Relaxed structures: MoC

The amount of Mn in MoC was varied, by putting it in place of one Mo atom in cells of 36, 16 and 8 atoms. In each cell the atoms and the lattice relaxed.

Mn substituting for Mo in MoC (P-6m2), 5.56% Mn, relaxed in PBEsol (VASP):
{"group": "R3m", "cell": {"a": 8.646, "c": 16.773}, "sites": [["C", "9b", 0.218, 0.109, 0.9188], ["C", "9b", 0.2182, 0.1091, 0.0812], ["C", "9b", 0.2214, 0.1107, 0.2497], ["C", "9b", 0.2218, 0.4436, 0.2502], ["C", "9b", 0.2221, 0.1111, 0.7502], ["C", "9b", 0.2222, 0.4443, 0.0833], ["Mn", "3a", 0, 0, 0], ["Mo", "3a", 0, 0, 0.1651], ["Mo", "3a", 0, 0, 0.3331], ["Mo", "3a", 0, 0, 0.5002], ["Mo", "3a", 0, 0, 0.6669], ["Mo", "3a", 0, 0, 0.8348], ["Mo", "18c", 0.0009, 0.3337, 0.8333], ["Mo", "18c", 0.0019, 0.3351, 0.6666]]}

Mn substituting for Mo in MoC (P-6m2), 12.5% Mn, relaxed in PBEsol (VASP):
{"group": "P-6m2", "cell": {"a": 5.737, "c": 5.558}, "sites": [["C", "2h", "1/3", "2/3", 0.249], ["C", "6n", 0.3272, 0.1636, 0.2446], ["Mn", "1a", 0, 0, 0], ["Mo", "1b", 0, 0, 0.5], ["Mo", "3j", 0.5004, 0.0008, 0], ["Mo", "3k", 0.0015, 0.5007, 0.5]]}

Mn substituting for Mo in MoC (P-6m2), 25% Mn, relaxed in PBEsol (VASP):
8
Lattice="-1.4197 2.4591 2.7491 1.4197 -2.4591 2.7491 4.2664 2.4632 -2.7491" pbc="T T T"
C 2.872 1.658 -1.402
C 1.397 -0.833 1.375
C -0.023 1.626 1.375
C 2.872 1.658 1.402
Mo 0.001 0.001 2.749
Mo 2.842 0.004 2.749
Mo 1.424 2.459 2.749
Mn 4.258 2.458 2.749

Mn substituting for Mo in MoC (P-6m2), 25% Mn, relaxed in WC (SIESTA):
8
Lattice="-1.4255 2.469 2.7591 1.4255 -2.469 2.7591 4.2819 2.4721 -2.7591" pbc="T T T"
C 2.882 1.664 -1.407
C 1.403 -0.836 1.38
C -0.023 1.633 1.38
C 2.882 1.664 1.407
Mo 0.001 0.001 2.759
Mo 2.852 0.003 2.759
Mo 1.428 2.469 2.759
Mn 4.274 2.468 2.759
